Relaxed structures: LiScZr2

In LiScZr2 at 6 GPa, every Li atom was replaced by Cu or Zn. Each began in the structure of LiScZr2, and the atoms and the lattice relaxed at 6 GPa within its symmetry.

CuScZr2 (Pmm2), at 6 GPa, relaxed in PBEsol (GPAW):
{"group": "Pmm2", "cell": {"a": 3.259, "b": 4.903, "c": 4.532}, "sites": [["Cu", "1d", 0.5, 0.5, 0.0837], ["Sc", "1b", 0, 0.5, 0.5837], ["Zr", "1a", 0, 0, 0.0832], ["Zr", "1c", 0.5, 0, 0.5827]]}

ZnScZr2 (Pmm2), at 6 GPa, relaxed in PBEsol (GPAW):
{"group": "Pmm2", "cell": {"a": 3.13, "b": 5.054, "c": 4.759}, "sites": [["Sc", "1b", 0, 0.5, 0.5812], ["Zn", "1d", 0.5, 0.5, 0.0807], ["Zr", "1a", 0, 0, 0.0853], ["Zr", "1c", 0.5, 0, 0.5862]]}
